Crystal record: Ga3Al2N4Sb (Cm)

Ga3Al2N4Sb was derived from Ga3Al2N4P (Cm; itself made from GaN by substitution) by replacing P by Sb.

How was it computed?
Structure relaxed by PBEsol in the program VASP.

Computing times, on virtual CPUs of a shared Intel Xeon server
Method | k-points | One run
PBEsol (VASP) | 11×11×11 | 3.5 min on 8 CPUs
r2SCAN (VASP) | 11×11×11 | 6 min on 8 CPUs
HSE06 (VASP) | 6×6×6 | 2.7 h on 16 CPUs
One run is the wall time to compute the 10-atom cell from scratch, at fixed geometry with those k-points, plus any analysis of its bands, orbitals and charges, which differs between methods.

The density of states is a broadened average over interpolated bands, and can be 20% or more from the value at the Fermi level itself.

Where are the atoms?
data_Ga3Al2N4Sb
_symmetry_space_group_name_H-M 'Cm'
_symmetry_Int_Tables_number 8
_cell_length_a 11.125
_cell_length_b 3.227
_cell_length_c 8.463
_cell_angle_alpha 90
_cell_angle_beta 119.22
_cell_angle_gamma 90
loop_
_atom_site_label
_atom_site_fract_x
_atom_site_fract_y
_atom_site_fract_z
N1 0.6128 0 0.6908
N2 0.1828 0 0.028
N3 0.8226 0 0.4666
N4 0.3793 0 0.8
Al1 0.207 0 0.8168
Al2 0.4133 0 0.593
Sb1 0.9938 0 0.2399
Ga1 0.9821 0 0.9302
Ga2 0.6589 0 0.4963
Ga3 0.7474 0 0.1886

What does the calculation predict?
Property | PBEsol
Formation energy (eV/atom) | −0.553
Volume per atom (Å³) | 13.26
Density of states at E_F (states/eV per atom) | 0.16

It has no band gap in PBEsol. The machine-learned potential SevenNet-0 has no result, as it relaxes the crystal to another structure.